Crystal record: TiPtSTe3 (Pm)

The starting structure is that of PtSSe (P3m1), with half of the Pt replaced by Ti and half of the S replaced by Te and Se replaced by Te in one ordered arrangement.

Method
VASP relaxed the cell in PBE+D3(BJ), with PBE PAW potentials (S, Ti_sv, Te, Pt), a 450 eV cutoff, Gaussian smearing of 0.1 eV.

Computing times, on virtual CPUs of a shared server
Method | k-points | One run
PBE+D3(BJ) (VASP) | 6×10×6 | 4.4 min on 1 CPU
r2SCAN+rVV10 (VASP) | 6×10×6 | 11 min on 2 CPUs
One run is the wall time to compute the 6-atom cell from scratch, at fixed geometry with those k-points, plus any analysis of its bands, orbitals and charges, which differs between methods.

The density of states is a broadened average over interpolated bands, and can be 20% or more from the value at the Fermi level itself. The orbitals' densities at the program's own Fermi level add up to more than the PBE+D3(BJ) density of states. Two such values in three are over 10% too low, and some by half. The formation energy's elemental references include the S8 molecule.

Structure
The crystal is monoclinic, Pm (No. 6), with a = 5.950 Å, b = 3.762 Å, c = 6.251 Å, β = 94.3°. Its sites are S 1b (0.737, 1/2, 0.171); Ti 1a (0.972, 0, 0.265); Te 1a (0.305, 0, 0.018), 1a (0.756, 0, 0.654), 1b (0.233, 1/2, 0.517); Pt 1b (0.997, 1/2, 0.875).

Properties
Property | PBE+D3(BJ)
Formation energy (eV/atom) | −0.630
Volume per atom (Å³) | 23.25
Density of states at E_F (states/eV per atom) | 0.21

It has no band gap in PBE+D3(BJ), and the states at the Fermi level are mainly Te p, Ti d and Pt d.